Relaxed structures: Ta3Ru

In Ta3Ru, every Ta atom was replaced by Ti or Mo. Each began in the structure of Ta3Ru, and the atoms and the lattice relaxed within its symmetry.

Ta3Ru (P4/mmm), relaxed in revTPSS (VASP):
{"group": "P4/mmm", "cell": {"a": 3.191, "c": 6.515}, "sites": [["Ru", "1b", 0, 0, 0.5], ["Ta", "1a", 0, 0, 0], ["Ta", "2h", 0.5, 0.5, 0.2572]]}

Ta3Ru (P4/mmm), relaxed in HSE06 (our DFT code):
{"group": "P4/mmm", "cell": {"a": 3.186, "c": 6.606}, "sites": [["Ru", "1b", 0, 0, 0.5], ["Ta", "1a", 0, 0, 0], ["Ta", "2h", 0.5, 0.5, 0.2586]]}

Ta3Ru (P4/mmm), relaxed in HSE12s+SOC (our DFT code):
{"group": "P4/mmm", "cell": {"a": 3.18, "c": 6.618}, "sites": [["Ru", "1b", 0, 0, 0.5], ["Ta", "1a", 0, 0, 0], ["Ta", "2h", 0.5, 0.5, 0.2597]]}

Ta3Ru (P4/mmm), relaxed in AM05 (SIESTA):
{"group": "P4/mmm", "cell": {"a": 3.185, "c": 6.493}, "sites": [["Ru", "1b", 0, 0, 0.5], ["Ta", "1a", 0, 0, 0], ["Ta", "2h", 0.5, 0.5, 0.2569]]}

Ti3Ru (P4/mmm), relaxed in OFR2 (VASP):
{"group": "P4/mmm", "cell": {"a": 3.048, "c": 6.696}, "sites": [["Ru", "1b", 0, 0, 0.5], ["Ti", "1a", 0, 0, 0], ["Ti", "2h", 0.5, 0.5, 0.2745]]}

Ti3Ru (P4/mmm), relaxed in revTPSS (VASP):
{"group": "P4/mmm", "cell": {"a": 3.042, "c": 6.659}, "sites": [["Ru", "1b", 0, 0, 0.5], ["Ti", "1a", 0, 0, 0], ["Ti", "2h", 0.5, 0.5, 0.273]]}

Ti3Ru (P4/mmm), relaxed in HSE12s+SOC (our DFT code):
{"group": "P4/mmm", "cell": {"a": 3.041, "c": 6.774}, "sites": [["Ru", "1b", 0, 0, 0.5], ["Ti", "1a", 0, 0, 0], ["Ti", "2h", 0.5, 0.5, 0.2775]]}

Ti3Ru (P4/mmm), relaxed in AM05 (SIESTA):
{"group": "P4/mmm", "cell": {"a": 3.045, "c": 6.628}, "sites": [["Ru", "1b", 0, 0, 0.5], ["Ti", "1a", 0, 0, 0], ["Ti", "2h", 0.5, 0.5, 0.2728]]}

Mo3Ru (P4/mmm), unstable to distortion according to a learned potential, relaxed in revTPSS (VASP):
{"group": "P4/mmm", "cell": {"a": 3.119, "c": 6.209}, "sites": [["Mo", "1a", 0, 0, 0], ["Mo", "2h", 0.5, 0.5, 0.2444], ["Ru", "1b", 0, 0, 0.5]]}

Mo3Ru (P4/mmm), unstable to distortion according to a learned potential, relaxed in HSE06 (our DFT code):
{"group": "P4/mmm", "cell": {"a": 3.096, "c": 6.241}, "sites": [["Mo", "1a", 0, 0, 0], ["Mo", "2h", 0.5, 0.5, 0.2433], ["Ru", "1b", 0, 0, 0.5]]}

Mo3Ru (P4/mmm), unstable to distortion according to a learned potential, relaxed in HSE12s+SOC (our DFT code):
{"group": "P4/mmm", "cell": {"a": 3.09, "c": 6.232}, "sites": [["Mo", "1a", 0, 0, 0], ["Mo", "2h", 0.5, 0.5, 0.2436], ["Ru", "1b", 0, 0, 0.5]]}

Mo3Ru (P4/mmm), unstable to distortion according to a learned potential, relaxed in AM05 (SIESTA):
{"group": "P4/mmm", "cell": {"a": 3.109, "c": 6.186}, "sites": [["Mo", "1a", 0, 0, 0], ["Mo", "2h", 0.5, 0.5, 0.2434], ["Ru", "1b", 0, 0, 0.5]]}

Mo3Ru (P4/mmm), held on the lattice of Ta3Ru, relaxed in revTPSS (VASP):
{"group": "P4/mmm", "cell": {"a": 3.191, "c": 6.515}, "sites": [["Mo", "1a", 0, 0, 0], ["Mo", "2h", 0.5, 0.5, 0.2423], ["Ru", "1b", 0, 0, 0.5]]}

Mo3Ru (P4/mmm), held on the lattice of Ta3Ru, relaxed in HSE06 (our DFT code):
{"group": "P4/mmm", "cell": {"a": 3.186, "c": 6.606}, "sites": [["Mo", "1a", 0, 0, 0], ["Mo", "2h", 0.5, 0.5, 0.2414], ["Ru", "1b", 0, 0, 0.5]]}

Mo3Ru (P4/mmm), held on the lattice of Ta3Ru, relaxed in HSE12s+SOC (our DFT code):
{"group": "P4/mmm", "cell": {"a": 3.18, "c": 6.618}, "sites": [["Mo", "1a", 0, 0, 0], ["Mo", "2h", 0.5, 0.5, 0.2416], ["Ru", "1b", 0, 0, 0.5]]}

Mo3Ru (P4/mmm), held on the lattice of Ta3Ru, relaxed in AM05 (SIESTA):
{"group": "P4/mmm", "cell": {"a": 3.185, "c": 6.493}, "sites": [["Mo", "1a", 0, 0, 0], ["Mo", "2h", 0.5, 0.5, 0.2412], ["Ru", "1b", 0, 0, 0.5]]}
